Relaxed structures: PdNiSi2

Biaxial strain was applied to PdNiSi2 in the (010) plane. Positive strain is tensile. Indices refer to the conventional cell of the ordered crystal (Pmn21). The atoms and the rest of the lattice relaxed, so that the only stress is the imposed one.

PdNiSi2 (Pmn21), -1.2% biaxial strain in the (010) plane, relaxed in PBEsol (VASP):
{"group": "Pmn2_1", "cell": {"a": 3.357, "b": 5.424, "c": 5.751}, "sites": [["Ni", "2a", 0, 0.2562, 0.6919], ["Pd", "2a", 0, 0.7619, 0.8169], ["Si", "2a", 0, 0.4308, 0.0751], ["Si", "2a", 0, 0.9178, 0.4161]]}

PdNiSi2 (Pmn21), -2.4% biaxial strain in the (010) plane, relaxed in PBEsol (VASP):
{"group": "Pmn2_1", "cell": {"a": 3.316, "b": 5.508, "c": 5.682}, "sites": [["Ni", "2a", 0, 0.256, 0.6917], ["Pd", "2a", 0, 0.763, 0.8182], ["Si", "2a", 0, 0.4312, 0.0737], ["Si", "2a", 0, 0.9179, 0.4164]]}

PdNiSi2 (Pmn21), -3.6% biaxial strain in the (010) plane, relaxed in PBEsol (VASP):
{"group": "Pmn2_1", "cell": {"a": 3.275, "b": 5.599, "c": 5.612}, "sites": [["Ni", "2a", 0, 0.2557, 0.6918], ["Pd", "2a", 0, 0.764, 0.8191], ["Si", "2a", 0, 0.4324, 0.0726], ["Si", "2a", 0, 0.9184, 0.4165]]}

PdNiSi2 (Pmn21), -3.6% biaxial strain in the (010) plane, other dimensions held, relaxed in PBEsol (VASP):
{"group": "Pmn2_1", "cell": {"a": 3.275, "b": 5.362, "c": 5.612}, "sites": [["Ni", "2a", 0, 0.2591, 0.6898], ["Pd", "2a", 0, 0.7653, 0.8196], ["Si", "2a", 0, 0.4298, 0.075], ["Si", "2a", 0, 0.9143, 0.4155]]}
